Relaxed structures: TiWMoAl

In TiWMoAl, every Mo atom was replaced by Ru or Ta. Each began in the structure of TiWMoAl, and the atoms and the lattice relaxed within its symmetry.

TiWMoAl (F-43m), relaxed in AM05 (VASP):
{"group": "F-43m", "cell": {"a": 6.248}, "sites": [["Al", "4b", 0, 0, 0.5], ["Mo", "4a", 0, 0, 0], ["Ti", "4d", 0.25, 0.25, 0.75], ["W", "4c", 0.25, 0.25, 0.25]]}

TiWRuAl (F-43m), unstable to distortion according to a learned potential, relaxed in PBEsol (our DFT code):
{"group": "F-43m", "cell": {"a": 6.185}, "sites": [["Al", "4b", 0, 0, 0.5], ["Ru", "4a", 0, 0, 0], ["Ti", "4d", 0.25, 0.25, 0.75], ["W", "4c", 0.25, 0.25, 0.25]]}

TiWRuAl (F-43m), unstable to distortion according to a learned potential, relaxed in AM05 (VASP):
{"group": "F-43m", "cell": {"a": 6.177}, "sites": [["Al", "4b", 0, 0, 0.5], ["Ru", "4a", 0, 0, 0], ["Ti", "4d", 0.25, 0.25, 0.75], ["W", "4c", 0.25, 0.25, 0.25]]}

TiWRuAl (F-43m), unstable to distortion according to a learned potential, relaxed in r2SCAN (our DFT code):
{"group": "F-43m", "cell": {"a": 6.211}, "sites": [["Al", "4b", 0, 0, 0.5], ["Ru", "4a", 0, 0, 0], ["Ti", "4d", 0.25, 0.25, 0.75], ["W", "4c", 0.25, 0.25, 0.25]]}

TiWRuAl (F-43m), unstable to distortion according to a learned potential, relaxed in PBE (CP2K):
{"group": "F-43m", "cell": {"a": 6.249}, "sites": [["Al", "4b", 0, 0, 0.5], ["Ru", "4a", 0, 0, 0], ["Ti", "4d", 0.25, 0.25, 0.75], ["W", "4c", 0.25, 0.25, 0.25]]}

TiWTaAl (F-43m), relaxed in AM05 (VASP):
{"group": "F-43m", "cell": {"a": 6.341}, "sites": [["Al", "4b", 0, 0, 0.5], ["Ta", "4a", 0, 0, 0], ["Ti", "4d", 0.25, 0.25, 0.75], ["W", "4c", 0.25, 0.25, 0.25]]}

TiWTaAl (F-43m), relaxed in r2SCAN (our DFT code):
{"group": "F-43m", "cell": {"a": 6.38}, "sites": [["Al", "4b", 0, 0, 0.5], ["Ta", "4a", 0, 0, 0], ["Ti", "4d", 0.25, 0.25, 0.75], ["W", "4c", 0.25, 0.25, 0.25]]}

TiWTaAl (F-43m), relaxed in PBE (CP2K):
{"group": "F-43m", "cell": {"a": 6.405}, "sites": [["Al", "4b", 0, 0, 0.5], ["Ta", "4a", 0, 0, 0], ["Ti", "4d", 0.25, 0.25, 0.75], ["W", "4c", 0.25, 0.25, 0.25]]}

TiWTaAl (F-43m), held on the lattice of TiWMoAl, relaxed in PBEsol (our DFT code):
{"group": "F-43m", "cell": {"a": 6.253}, "sites": [["Al", "4b", 0, 0, 0.5], ["Ta", "4a", 0, 0, 0], ["Ti", "4d", 0.25, 0.25, 0.75], ["W", "4c", 0.25, 0.25, 0.25]]}

TiWTaAl (F-43m), held on the lattice of TiWMoAl, relaxed in AM05 (VASP):
{"group": "F-43m", "cell": {"a": 6.248}, "sites": [["Al", "4b", 0, 0, 0.5], ["Ta", "4a", 0, 0, 0], ["Ti", "4d", 0.25, 0.25, 0.75], ["W", "4c", 0.25, 0.25, 0.25]]}

TiWTaAl (F-43m), held on the lattice of TiWMoAl, relaxed in r2SCAN (our DFT code):
{"group": "F-43m", "cell": {"a": 6.288}, "sites": [["Al", "4b", 0, 0, 0.5], ["Ta", "4a", 0, 0, 0], ["Ti", "4d", 0.25, 0.25, 0.75], ["W", "4c", 0.25, 0.25, 0.25]]}

TiWTaAl (F-43m), held on the lattice of TiWMoAl, relaxed in PBE (CP2K):
{"group": "F-43m", "cell": {"a": 6.316}, "sites": [["Al", "4b", 0, 0, 0.5], ["Ta", "4a", 0, 0, 0], ["Ti", "4d", 0.25, 0.25, 0.75], ["W", "4c", 0.25, 0.25, 0.25]]}
